Relaxed structures: Ta5W

Films of Ta5W with (010) faces were cut to different thicknesses. Each has the bulk's composition, and bare surfaces. Indices refer to the conventional cell of the ordered crystal (Cmmm). On the cubic axes of the simpler crystal in which Ta and W aren't told apart, (010) is of the type {110}. The in-plane lattice was held at the bulk's, and all atoms relaxed.

Ta5W (Cmmm), relaxed in r2SCAN+SOC:
{"group": "Cmmm", "cell": {"a": 4.635, "b": 13.995, "c": 3.264}, "sites": [["Ta", "2a", 0, 0, 0], ["Ta", "4i", 0, 0.3388, 0], ["Ta", "4j", 0, 0.1696, 0.5], ["W", "2c", 0, 0.5, 0.5]]}

The (010) surface of Ta5W (Cmmm), 6.9 Å film, relaxed in r2SCAN:
6
Lattice="3.2648 0 0 0 4.6343 0 0 0 17.6691" pbc="T T F"
Ta 1.632 2.317 6.545
Ta 0 0 6.634
W 1.632 0 8.835
Ta 0 2.317 8.835
Ta 0 0 11.035
Ta 1.632 2.317 11.124

The (010) surface of Ta5W (Cmmm), 6.9 Å film, relaxed in PBEsol:
6
Lattice="3.2462 0 0 0 4.6129 0 0 0 17.6691" pbc="T T F"
Ta 0 0 6.64
Ta 1.623 2.306 6.573
W 1.623 0 8.835
Ta 0 2.306 8.835
Ta 0 0 11.03
Ta 1.623 2.306 11.096

The (010) surface of Ta5W (Cmmm), 6.9 Å film, relaxed in r2SCAN+SOC:
6
Lattice="3.2643 0 0 0 4.6342 0 0 0 17.6691" pbc="T T F"
Ta 1.632 2.317 6.545
Ta 0 0 6.634
W 1.632 0 8.835
Ta 0 2.317 8.835
Ta 0 0 11.035
Ta 1.632 2.317 11.124

The (010) surface of Ta5W (Cmmm), 13.9 Å film, relaxed in r2SCAN:
12
Lattice="3.2648 0 0 0 4.6343 0 0 0 24.5944" pbc="T T F"
Ta 1.632 2.317 6.539
Ta 0 0 6.619
W 1.632 0 8.816
Ta 0 2.317 8.806
Ta 0 0 11.068
Ta 1.632 2.317 11.158
Ta 1.632 0 13.436
Ta 0 2.317 13.526
Ta 0 0 15.788
W 1.632 2.317 15.779
Ta 0 2.317 17.975
Ta 1.632 0 18.055

The (010) surface of Ta5W (Cmmm), 13.9 Å film, relaxed in PBEsol:
12
Lattice="3.2462 0 0 0 4.6129 0 0 0 24.5944" pbc="T T F"
Ta 1.623 2.306 6.592
Ta 0 0 6.657
W 1.623 0 8.842
Ta 0 2.306 8.834
Ta 0 0 11.087
Ta 1.623 2.306 11.164
Ta 1.623 0 13.43
Ta 0 2.306 13.508
Ta 0 0 15.76
W 1.623 2.306 15.753
Ta 0 2.306 17.937
Ta 1.623 0 18.002

The (010) surface of Ta5W (Cmmm), 13.9 Å film, relaxed in r2SCAN+SOC:
12
Lattice="3.2643 0 0 0 4.6342 0 0 0 24.5944" pbc="T T F"
Ta 1.632 2.317 6.537
Ta 0 0 6.619
W 1.632 0 8.815
Ta 0 2.317 8.806
Ta 0 0 11.067
Ta 1.632 2.317 11.159
Ta 1.632 0 13.435
Ta 0 2.317 13.528
Ta 0 0 15.788
W 1.632 2.317 15.779
Ta 0 2.317 17.975
Ta 1.632 0 18.057

The (010) surface of Ta5W (Cmmm), 20.8 Å film, relaxed in r2SCAN:
18
Lattice="3.2648 0 0 0 4.6343 0 0 0 31.5198" pbc="T T F"
Ta 1.632 2.317 6.512
Ta 0 0 6.59
W 1.632 0 8.783
Ta 0 2.317 8.775
Ta 0 0 11.031
Ta 1.632 2.317 11.13
Ta 1.632 0 13.392
Ta 0 2.317 13.503
Ta 0 0 15.76
W 1.632 2.317 15.76
Ta 0 2.317 18.017
Ta 1.632 0 18.128
Ta 1.632 2.317 20.39
Ta 0 0 20.488
W 1.632 0 22.737
Ta 0 2.317 22.745
Ta 0 0 24.929
Ta 1.632 2.317 25.007

The (010) surface of Ta5W (Cmmm), 20.8 Å film, relaxed in PBEsol:
18
Lattice="3.2462 0 0 0 4.6129 0 0 0 31.5198" pbc="T T F"
Ta 1.623 2.306 6.594
Ta 0 0 6.658
W 1.623 0 8.839
Ta 0 2.306 8.834
Ta 0 0 11.083
Ta 1.623 2.306 11.163
Ta 1.623 0 13.423
Ta 0 2.306 13.512
Ta 0 0 15.76
W 1.623 2.306 15.76
Ta 0 2.306 18.008
Ta 1.623 0 18.097
Ta 0 0 20.437
Ta 1.623 2.306 20.357
W 1.623 0 22.681
Ta 0 2.306 22.686
Ta 0 0 24.862
Ta 1.623 2.306 24.926

The (010) surface of Ta5W (Cmmm), 20.8 Å film, relaxed in r2SCAN+SOC:
18
Lattice="3.2643 0 0 0 4.6342 0 0 0 31.5198" pbc="T T F"
Ta 1.632 2.317 6.508
Ta 0 0 6.588
W 1.632 0 8.781
Ta 0 2.317 8.773
Ta 0 0 11.029
Ta 1.632 2.317 11.13
Ta 1.632 0 13.39
Ta 0 2.317 13.504
Ta 0 0 15.76
W 1.632 2.317 15.76
Ta 0 2.317 18.016
Ta 1.632 0 18.13
Ta 1.632 2.317 20.39
Ta 0 0 20.491
W 1.632 0 22.739
Ta 0 2.317 22.747
Ta 0 0 24.931
Ta 1.632 2.317 25.012
